Relaxed structures: Nb2CN

One point defect at a time was put into Nb2CN: N vacancy; Nb vacancy. The perfect cell has 28 atoms. Its lattice was held, and the atoms relaxed.

A neutral N vacancy in Nb2CN (R-3m), 28-atom cell, relaxed in LDA:
{"group": "R-3", "cell": {"a": 8.236, "c": 15.245}, "sites": [["C", "3b", 0, 0, 0.5], ["C", "18f", 0.0472, 0.8102, 0.1647], ["N", "18f", 0.0473, 0.8102, 0.6667], ["Nb", "6c", 0, 0, 0.2429], ["Nb", "18f", 0.0485, 0.8107, 0.4217], ["Nb", "18f", 0.0498, 0.8035, 0.913]]}

A neutral Nb vacancy in Nb2CN (R-3m), 28-atom cell, relaxed in LDA:
{"group": "R3", "cell": {"a": 8.236, "c": 15.245}, "sites": [["C", "3a", 0, 0, 0.5016], ["C", "9b", 0.0499, 0.8096, 0.1669], ["C", "9b", 0.1438, 0.4267, 0.4997], ["N", "3a", 0, 0, 0.0014], ["N", "9b", 0.0465, 0.8084, 0.6674], ["N", "9b", 0.1361, 0.4163, 0.0014], ["Nb", "3a", 0, 0, 0.7556], ["Nb", "9b", 0.0534, 0.8083, 0.9126], ["Nb", "9b", 0.0542, 0.8227, 0.4152], ["Nb", "9b", 0.1419, 0.4223, 0.245], ["Nb", "9b", 0.1492, 0.4338, 0.7574]]}
